Relaxed structures: MgZn6O7

In MgZn6O7, every Mg atom was replaced by Ca, Cu, Cd or Sn. Each began in the structure of MgZn6O7, and the atoms and the lattice relaxed within its symmetry.

MgZn6O7 (Imm2), relaxed in LDA (SIESTA):
{"group": "Imm2", "cell": {"a": 3.192, "b": 22.262, "c": 4.483}, "sites": [["Mg", "2a", 0, 0, 0.9975], ["O", "2b", 0, 0.5, 0.2487], ["O", "4d", 0, 0.0718, 0.25], ["O", "4d", 0, 0.2145, 0.2512], ["O", "4d", 0, 0.3569, 0.2514], ["Zn", "4d", 0, 0.1433, 0.0005], ["Zn", "4d", 0, 0.2857, 0.9993], ["Zn", "4d", 0, 0.4282, 0.9995]]}

CaZn6O7 (Imm2), relaxed in LDA (SIESTA):
{"group": "Imm2", "cell": {"a": 3.289, "b": 23.206, "c": 4.362}, "sites": [["Ca", "2a", 0, 0, 0.0072], ["O", "2b", 0, 0.5, 0.1813], ["O", "4d", 0, 0.0813, 0.2618], ["O", "4d", 0, 0.2169, 0.2595], ["O", "4d", 0, 0.354, 0.2594], ["Zn", "4d", 0, 0.1485, 0.0006], ["Zn", "4d", 0, 0.2853, 0.9998], ["Zn", "4d", 0, 0.4224, 0.9996]]}

CuZn6O7 (Imm2), spin-polarized, relaxed in LDA (SIESTA) (doubtful):
{"group": "Imm2", "cell": {"a": 3.153, "b": 22.069, "c": 4.527}, "sites": [["Cu", "2a", 0, 0, 0.0116], ["O", "2b", 0, 0.5, 0.7478], ["O", "4d", 0, 0.0712, 0.7458], ["O", "4d", 0, 0.2141, 0.7508], ["O", "4d", 0, 0.3573, 0.7492], ["Zn", "4d", 0, 0.142, 0.9988], ["Zn", "4d", 0, 0.2858, 0.9998], ["Zn", "4d", 0, 0.4287, 0.0008]]}

CdZn6O7 (Imm2), relaxed in PBE (VASP):
{"group": "Imm2", "cell": {"a": 3.312, "b": 23.379, "c": 4.687}, "sites": [["Cd", "2a", 0, 0, 0.0077], ["O", "2b", 0, 0.5, 0.1939], ["O", "4d", 0, 0.0798, 0.2608], ["O", "4d", 0, 0.2161, 0.2562], ["O", "4d", 0, 0.3548, 0.256], ["Zn", "4d", 0, 0.1471, 0.9999], ["Zn", "4d", 0, 0.2853, 0.001], ["Zn", "4d", 0, 0.4239, 0.0004]]}

CdZn6O7 (Imm2), relaxed in LDA (SIESTA):
{"group": "Imm2", "cell": {"a": 3.211, "b": 22.72, "c": 4.527}, "sites": [["Cd", "2a", 0, 0, 0.0143], ["O", "2b", 0, 0.5, 0.1944], ["O", "4d", 0, 0.0805, 0.2608], ["O", "4d", 0, 0.2165, 0.2551], ["O", "4d", 0, 0.3546, 0.2554], ["Zn", "4d", 0, 0.1477, 0.9981], ["Zn", "4d", 0, 0.2855, 0.9987], ["Zn", "4d", 0, 0.4239, 0.0024]]}

SnZn6O7 (Imm2), relaxed in LDA (SIESTA):
{"group": "Imm2", "cell": {"a": 3.203, "b": 23.118, "c": 4.586}, "sites": [["O", "2b", 0, 0.5, 0.1754], ["O", "4d", 0, 0.0867, 0.2672], ["O", "4d", 0, 0.2182, 0.2539], ["O", "4d", 0, 0.3529, 0.2552], ["Sn", "2a", 0, 0, 0.03], ["Zn", "4d", 0, 0.1511, 0.997], ["Zn", "4d", 0, 0.2855, 0.9962], ["Zn", "4d", 0, 0.4208, 0.0029]]}

CdZn6O7 (Imm2), held on the lattice of MgZn6O7, relaxed in PBE (VASP):
{"group": "Imm2", "cell": {"a": 3.276, "b": 22.895, "c": 4.614}, "sites": [["Cd", "2a", 0, 0, 0.0085], ["O", "2b", 0, 0.5, 0.1938], ["O", "4d", 0, 0.0802, 0.2619], ["O", "4d", 0, 0.2163, 0.2577], ["O", "4d", 0, 0.3547, 0.2576], ["Zn", "4d", 0, 0.1475, 0.9979], ["Zn", "4d", 0, 0.2854, 0.9989], ["Zn", "4d", 0, 0.4237, 0.9999]]}

CdZn6O7 (Imm2), held on the lattice of MgZn6O7, relaxed in LDA (SIESTA):
{"group": "Imm2", "cell": {"a": 3.192, "b": 22.26, "c": 4.484}, "sites": [["Cd", "2a", 0, 0, 0.0135], ["O", "2b", 0, 0.5, 0.1952], ["O", "4d", 0, 0.0809, 0.2625], ["O", "4d", 0, 0.2168, 0.2574], ["O", "4d", 0, 0.3546, 0.2579], ["Zn", "4d", 0, 0.1481, 0.9958], ["Zn", "4d", 0, 0.2857, 0.9964], ["Zn", "4d", 0, 0.4237, 0.0007]]}
